Relaxed structures: MgF2

Hydrostatic pressure was applied to MgF2. The atoms and the lattice relaxed at each pressure.

MgF2 (Fm-3m), at 4 GPa, relaxed in PBEsol (VASP):
{"group": "Fm-3m", "cell": {"a": 4.871}, "sites": [["F", "8c", 0.25, 0.25, 0.25], ["Mg", "4a", 0, 0, 0]]}

MgF2 (Fm-3m), at 8 GPa, relaxed in PBEsol (VASP):
{"group": "Fm-3m", "cell": {"a": 4.825}, "sites": [["F", "8c", 0.25, 0.25, 0.25], ["Mg", "4a", 0, 0, 0]]}

MgF2 (Fm-3m), at 16 GPa, relaxed in PBEsol (VASP):
{"group": "Fm-3m", "cell": {"a": 4.748}, "sites": [["F", "8c", 0.25, 0.25, 0.25], ["Mg", "4a", 0, 0, 0]]}
